Relaxed structures: SnSi11

In SnSi11, one Si atom in 33 (site 3 of 11) was replaced by P, Ga or As. All runs used one cell of 36 atoms, in which the atoms and the lattice relaxed.

P substituting for Si (site 3 of 11) in SnSi11 (Cm), 1 in 33, relaxed in PBE (VASP):
36
Lattice="-1.8197 -3.9313 7.6553 -8.5201 -5.8985 0.0284 8.5217 -5.9008 -0.0308" pbc="T T T"
Sn 1.333 -9.803 0.312
Sn 1.332 -5.894 0.311
Sn 1.34 -2.003 0.32
Si 2.925 -7.856 0.649
P -5.622 -5.898 0.686
Si 2.931 -3.943 0.685
Si -1.863 -7.872 1.633
Si 6.632 -5.9 1.604
Si -1.863 -3.927 1.628
Si -0.589 -9.85 2.027
Si -0.589 -5.899 2.012
Si -0.59 -1.948 2.026
Si 3.578 -7.86 2.905
Si -4.935 -5.898 2.907
Si -4.933 -9.838 2.971
Si -3.647 -7.869 3.206
Si 4.874 -5.907 3.205
Si -3.653 -3.921 3.192
Si 0.432 -9.829 4.149
Si 0.43 -5.905 4.14
Si -8.089 -7.861 4.176
Si 1.757 -11.795 4.434
Si -6.78 -9.833 4.499
Si 1.759 -7.867 4.456
Si -2.714 -11.793 5.396
Si -2.724 -7.859 5.381
Si -2.727 -3.942 5.365
Si -1.422 -13.78 5.581
Si -1.421 -9.826 5.589
Si -1.414 -5.888 5.588
Si 2.766 -11.792 6.627
Si 2.756 -7.871 6.648
Si -5.776 -9.832 6.695
Si -4.463 -11.805 7.02
Si 4.071 -9.831 6.971
Si -4.463 -7.857 7.014

Ga substituting for Si (site 3 of 11) in SnSi11 (Cm), 1 in 33, relaxed in PBE (VASP):
36
Lattice="-1.8179 -3.8805 7.6934 -8.6626 -5.8205 -0.0064 8.6627 -5.8205 0.0067" pbc="T T T"
Sn 1.293 -9.751 0.318
Sn 1.353 -5.828 0.325
Sn 1.289 -1.883 0.31
Si 2.964 -7.811 0.705
Ga -5.577 -5.821 0.702
Si 2.96 -3.829 0.663
Si -1.925 -7.749 1.632
Si 6.738 -5.821 1.645
Si -1.927 -3.891 1.637
Si -0.613 -9.692 2.036
Si -0.586 -5.82 2.03
Si -0.612 -1.949 2.035
Si -5.019 -9.685 2.904
Si 3.642 -7.773 2.953
Si -5.017 -5.824 3.009
Si -3.688 -7.756 3.249
Si 4.953 -5.815 3.224
Si -3.693 -3.891 3.255
Si 0.445 -9.705 4.167
Si -8.214 -7.766 4.158
Si 0.454 -5.811 4.164
Si 1.801 -11.645 4.519
Si -6.836 -9.697 4.454
Si 1.802 -7.761 4.489
Si -2.732 -11.646 5.379
Si -2.715 -7.765 5.399
Si -2.739 -3.872 5.406
Si -1.404 -13.577 5.619
Si -1.396 -9.709 5.632
Si -1.406 -5.816 5.612
Si -5.796 -9.699 6.625
Si 2.81 -11.655 6.713
Si 2.82 -7.748 6.685
Si -4.473 -11.636 7.008
Si 4.156 -9.702 7.041
Si -4.472 -7.764 7.014

As substituting for Si (site 3 of 11) in SnSi11 (Cm), 1 in 33, relaxed in PBE (VASP):
36
Lattice="-1.8255 -3.9393 7.6782 -8.5403 -5.9102 0.0303 8.5411 -5.9113 -0.032" pbc="T T T"
Sn 1.288 -9.764 0.309
Sn 1.342 -5.909 0.316
Sn 1.292 -2.059 0.309
Si 2.932 -7.869 0.667
As -5.646 -5.91 0.686
Si 2.936 -3.953 0.671
Si -1.879 -7.878 1.64
Si 6.644 -5.911 1.608
Si -1.88 -3.943 1.641
Si -0.609 -9.86 2.042
Si -0.588 -5.91 2.019
Si -0.609 -1.961 2.038
Si 3.587 -7.877 2.921
Si -4.946 -9.855 2.956
Si -4.933 -5.909 3.003
Si -3.655 -7.89 3.229
Si 4.879 -5.914 3.206
Si -3.659 -3.927 3.225
Si 0.43 -9.846 4.163
Si -8.106 -7.88 4.188
Si 0.435 -5.915 4.15
Si 1.75 -11.818 4.473
Si -6.785 -9.852 4.487
Si 1.763 -7.881 4.469
Si -2.716 -11.816 5.396
Si -2.718 -7.88 5.395
Si -2.728 -3.945 5.392
Si -1.426 -13.8 5.59
Si -1.418 -9.849 5.613
Si -1.42 -5.902 5.589
Si -5.729 -9.851 6.65
Si 2.766 -11.818 6.663
Si 2.763 -7.883 6.662
Si -4.455 -11.835 7.03
Si 4.076 -9.85 6.993
Si -4.457 -7.866 7.029
